Relaxed structures: Pt5Al

Films of Pt5Al with (10-10) faces were cut to different thicknesses. Each has the bulk's composition, and bare surfaces. Indices refer to the conventional cell of the ordered crystal (P-62m). On the hexagonal axes of the simpler crystal in which Al and Pt aren't told apart, (10-10) is of the type {11-20}. The in-plane lattice was held at the bulk's, and all atoms relaxed.

The (10-10) surface of Pt5Al (P-62m), 4.1 Å film, relaxed in r2SCAN:
6
Lattice="4.8008 0 0 0 4.5206 0 0 0 15.7614" pbc="T T F"
Pt 4.596 0 6.6
Pt 3.364 2.26 6.555
Al 2.285 0 7.881
Pt 0.999 2.26 7.881
Pt 4.596 0 9.161
Pt 3.364 2.26 9.206

The (10-10) surface of Pt5Al (P-62m), 4.1 Å film, relaxed in PBEsol:
6
Lattice="4.7791 0 0 0 4.5009 0 0 0 15.7614" pbc="T T F"
Pt 4.59 0 6.602
Pt 3.338 2.25 6.561
Al 2.284 0 7.881
Pt 0.975 2.25 7.881
Pt 4.59 0 9.159
Pt 3.338 2.25 9.201

The (10-10) surface of Pt5Al (P-62m), 8.3 Å film, relaxed in r2SCAN:
12
Lattice="4.8008 0 0 0 4.5206 0 0 0 19.9" pbc="T T F"
Pt 3.293 2.26 6.516
Pt 4.425 0 6.623
Pt 0.934 2.26 7.712
Al 2.358 0 8.005
Pt 0.101 0 9.25
Pt 3.291 2.26 9.288
Pt 0.891 2.26 10.612
Pt 2.502 0 10.65
Al 4.759 0 11.895
Pt 3.335 2.26 12.188
Pt 2.025 0 13.277
Pt 0.892 2.26 13.384

The (10-10) surface of Pt5Al (P-62m), 8.3 Å film, relaxed in PBEsol:
12
Lattice="4.7791 0 0 0 4.5009 0 0 0 19.9" pbc="T T F"
Pt 3.279 2.25 6.556
Pt 4.45 0 6.652
Pt 0.912 2.25 7.749
Al 2.329 0 7.966
Pt 0.089 0 9.277
Pt 3.279 2.25 9.298
Pt 2.478 0 10.623
Pt 0.889 2.25 10.602
Al 4.719 0 11.935
Pt 3.301 2.25 12.151
Pt 2.06 0 13.248
Pt 0.889 2.25 13.344

The (10-10) surface of Pt5Al (P-62m), 12.4 Å film, relaxed in r2SCAN:
18
Lattice="4.8008 0 0 0 4.5206 0 0 0 24.0386" pbc="T T F"
Pt 3.239 2.26 6.519
Pt 4.386 0 6.666
Pt 0.883 2.26 7.702
Al 2.292 0 7.978
Pt 0.089 0 9.299
Pt 3.268 2.26 9.258
Pt 2.461 0 10.645
Pt 0.895 2.26 10.613
Al 0.077 0 12.019
Pt 3.303 2.26 12.019
Pt 2.461 0 13.393
Pt 0.895 2.26 13.426
Pt 0.089 0 14.739
Pt 3.268 2.26 14.781
Al 2.292 0 16.06
Pt 0.883 2.26 16.336
Pt 4.386 0 17.373
Pt 3.239 2.26 17.52

The (10-10) surface of Pt5Al (P-62m), 12.4 Å film, relaxed in PBEsol:
18
Lattice="4.7791 0 0 0 4.5009 0 0 0 24.0386" pbc="T T F"
Pt 3.232 2.25 6.561
Pt 4.406 0 6.687
Pt 0.872 2.25 7.743
Al 2.279 0 7.963
Pt 0.079 0 9.312
Pt 3.253 2.25 9.283
Pt 2.445 0 10.645
Pt 0.883 2.25 10.621
Al 0.068 0 12.019
Pt 3.271 2.25 12.019
Pt 2.445 0 13.393
Pt 0.883 2.25 13.417
Pt 0.079 0 14.727
Pt 3.253 2.25 14.756
Al 2.279 0 16.076
Pt 0.872 2.25 16.296
Pt 4.406 0 17.351
Pt 3.232 2.25 17.477

The (10-10) surface of Pt5Al (P-62m), 16.6 Å film, relaxed in r2SCAN:
24
Lattice="4.8008 0 0 0 4.5206 0 0 0 28.1773" pbc="T T F"
Pt 3.212 2.26 6.512
Pt 4.352 0 6.66
Pt 0.86 2.26 7.695
Al 2.272 0 7.999
Pt 3.236 2.26 9.249
Pt 0.057 0 9.29
Pt 0.868 2.26 10.602
Pt 2.427 0 10.666
Al 0.063 0 12.013
Pt 3.283 2.26 12.006
Pt 2.488 0 13.422
Pt 0.885 2.26 13.396
Pt 0.087 0 14.755
Pt 3.285 2.26 14.781
Al 2.464 0 16.164
Pt 0.883 2.26 16.171
Pt 0.027 0 17.512
Pt 3.269 2.26 17.575
Pt 2.457 0 18.888
Pt 0.836 2.26 18.928
Al 4.672 0 20.178
Pt 3.26 2.26 20.483
Pt 1.952 0 21.517
Pt 0.812 2.26 21.665

The (10-10) surface of Pt5Al (P-62m), 16.6 Å film, relaxed in PBEsol:
24
Lattice="4.7791 0 0 0 4.5009 0 0 0 28.1773" pbc="T T F"
Pt 3.208 2.25 6.558
Pt 4.375 0 6.686
Pt 0.85 2.25 7.739
Al 2.26 0 7.983
Pt 0.05 0 9.309
Pt 3.226 2.25 9.279
Pt 0.861 2.25 10.618
Pt 2.416 0 10.664
Al 0.058 0 12.027
Pt 3.254 2.25 12.015
Pt 2.468 0 13.415
Pt 0.87 2.25 13.403
Pt 0.078 0 14.762
Pt 3.259 2.25 14.774
Al 2.447 0 16.15
Pt 0.865 2.25 16.162
Pt 0.026 0 17.514
Pt 3.251 2.25 17.559
Pt 2.44 0 18.868
Pt 0.837 2.25 18.898
Al 4.649 0 20.195
Pt 3.24 2.25 20.438
Pt 1.986 0 21.491
Pt 0.818 2.25 21.619
